SrAg2SbAs (P4/nmm)

The starting structure is a calculated one from the Open Quantum Materials Database.

The geometry is from r2SCAN (our DFT code, 500 eV cutoff) under symmetry constraints. Values from PBEsol (our DFT code) and the machine-learned potential PET-MAD-S 1.6 follow a separate relaxation.

Computing times, on virtual CPUs of a shared AMD EPYC server
Method | k-points | One run
r2SCAN (our DFT code) | 7×7×3 | 54 s on 1 CPU
r2SCAN (VASP) | 7×7×3 | not given
PBEsol (our DFT code) | 7×7×3 | 36 s on 1 CPU
MS1 (VASP) | 7×7×3 | not given
r2SCAN+SOC (our DFT code) | 7×7×3 | 2.3 min on 2 CPUs
HISS (our DFT code) | 7×7×3 | 92 s on 8 CPUs
HSE06 (our DFT code) | 7×7×3 | 58 s on 8 CPUs
PET-MAD-S 1.6 | n/a | under 1 s on 1 CPU
One run is the wall time to compute the 10-atom cell from scratch, at fixed geometry with those k-points, plus any analysis of its bands, orbitals and charges, which differs between methods.

The density of states is a broadened average over interpolated bands, and can be 20% or more from the value at the Fermi level itself.

Property | r2SCAN | PBEsol | PET-MAD-S 1.6
Formation energy (eV/atom) | −0.489 | −0.450 | −0.464
Volume per atom (Å³) | 24.31 | 23.44 | 24.25
Bulk modulus (GPa) | n/a | 67 | n/a
Density of states at E_F (states/eV per atom) | 0.41 | 0.40 | n/a
Highest phonon at Γ (cm⁻¹) | n/a | 179 | 176

It has no band gap in r2SCAN. It has none in HISS or HSE06 either. With 10×10×4 k-points in place of 7×7×3, r2SCAN gives a density of states at E_F of 0.37 states/eV per atom.

At 0 K, PET-MAD-S 1.6 finds almost no stiffness against one strain.

The crystal is tetragonal (P4/nmm). Its primitive cell in POSCAR format:
SrAg2SbAs
1.0
4.6437 0 0
0 4.6437 0
0 0 11.2748
As Sr Ag Sb
2 2 4 2
Direct
0 0 0.5
0.5 0.5 0.5
0.5 0 0.2675
0 0.5 0.7325
0 0 0
0.5 0.5 0
0.5 0 0.6164
0 0.5 0.3836
0.5 0 0.8566
0 0.5 0.1434